Relaxed structures: Ni3Cu

One point defect at a time was put into Ni3Cu: Ni vacancy (next to 4 Cu and 8 Ni); Cu vacancy. The perfect cell has 32 atoms. Its lattice was held, and the atoms relaxed.

Ni3Cu (Cmmm), spin-polarized, relaxed in PBEsol:
{"group": "Cmmm", "cell": {"a": 4.93, "b": 6.984, "c": 2.456}, "sites": [["Cu", "2b", 0, 0.5, 0], ["Ni", "2a", 0, 0, 0], ["Ni", "4f", 0.25, 0.25, 0.5]]}

Ni3Cu (Cmmm), spin-polarized, relaxed in r2SCAN (doubtful):
{"group": "Cmmm", "cell": {"a": 4.959, "b": 7.005, "c": 2.465}, "sites": [["Cu", "2b", 0, 0.5, 0], ["Ni", "2a", 0, 0, 0], ["Ni", "4f", 0.25, 0.25, 0.5]]}

A neutral Ni vacancy (next to 4 Cu and 8 Ni) in Ni3Cu (Cmmm), 32-atom cell, spin-polarized, relaxed in PBEsol:
{"group": "C2/m", "cell": {"a": 9.861, "b": 9.824, "c": 8.549, "beta": 125.22}, "sites": [["Cu", "8j", 0.0001, 0.377, 0.2551], ["Cu", "8j", 0.0005, 0.1256, 0.7505], ["Ni", "2a", 0, 0, 0], ["Ni", "2b", 0, 0.5, 0], ["Ni", "2c", 0, 0, 0.5], ["Ni", "4e", 0.25, 0.25, 0], ["Ni", "4f", 0.25, 0.25, 0.5], ["Ni", "4g", 0, 0.2504, 0], ["Ni", "4h", 0, 0.2509, 0.5], ["Ni", "4i", 0.249, 0.5, 0.9982], ["Ni", "4i", 0.2495, 0, 0.4985], ["Ni", "8j", 0.2487, 0.3745, 0.2498], ["Ni", "8j", 0.249, 0.3758, 0.748]]}

A neutral Ni vacancy (next to 4 Cu and 8 Ni) in Ni3Cu (Cmmm), 32-atom cell, spin-polarized, relaxed in r2SCAN (doubtful):
{"group": "C2/m", "cell": {"a": 9.918, "b": 9.858, "c": 8.583, "beta": 125.3}, "sites": [["Cu", "8j", 0, 0.3769, 0.2553], ["Cu", "8j", 0.0005, 0.1256, 0.7503], ["Ni", "2a", 0, 0, 0], ["Ni", "2b", 0, 0.5, 0], ["Ni", "2c", 0, 0, 0.5], ["Ni", "4e", 0.25, 0.25, 0], ["Ni", "4f", 0.25, 0.25, 0.5], ["Ni", "4g", 0, 0.2505, 0], ["Ni", "4h", 0, 0.2506, 0.5], ["Ni", "4i", 0.2491, 0.5, 0.9984], ["Ni", "4i", 0.2496, 0, 0.4981], ["Ni", "8j", 0.2484, 0.3747, 0.2493], ["Ni", "8j", 0.2497, 0.3754, 0.7488]]}

A neutral Cu vacancy in Ni3Cu (Cmmm), 32-atom cell, spin-polarized, relaxed in PBEsol:
{"group": "Fmmm", "cell": {"a": 9.824, "b": 9.861, "c": 13.969}, "sites": [["Cu", "4a", 0, 0, 0], ["Cu", "8c", 0, 0.25, 0.25], ["Cu", "8f", 0.25, 0.25, 0.25], ["Cu", "8g", 0.2442, 0, 0.5], ["Ni", "8d", 0.25, 0, 0.25], ["Ni", "8e", 0.25, 0.25, 0], ["Ni", "8h", 0, 0.2455, 0.5], ["Ni", "8i", 0, 0, 0.2499], ["Ni", "32p", 0.1227, 0.1232, 0.3765], ["Ni", "32p", 0.1257, 0.1252, 0.1242]]}

A neutral Cu vacancy in Ni3Cu (Cmmm), 32-atom cell, spin-polarized, relaxed in r2SCAN (doubtful):
{"group": "Fmmm", "cell": {"a": 9.858, "b": 9.918, "c": 14.011}, "sites": [["Cu", "4a", 0, 0, 0], ["Cu", "8c", 0, 0.25, 0.25], ["Cu", "8f", 0.25, 0.25, 0.25], ["Cu", "8g", 0.2446, 0, 0.5], ["Ni", "8d", 0.25, 0, 0.25], ["Ni", "8e", 0.25, 0.25, 0], ["Ni", "8h", 0, 0.2459, 0.5], ["Ni", "8i", 0, 0, 0.25], ["Ni", "32p", 0.1227, 0.1234, 0.3767], ["Ni", "32p", 0.1257, 0.125, 0.1243]]}
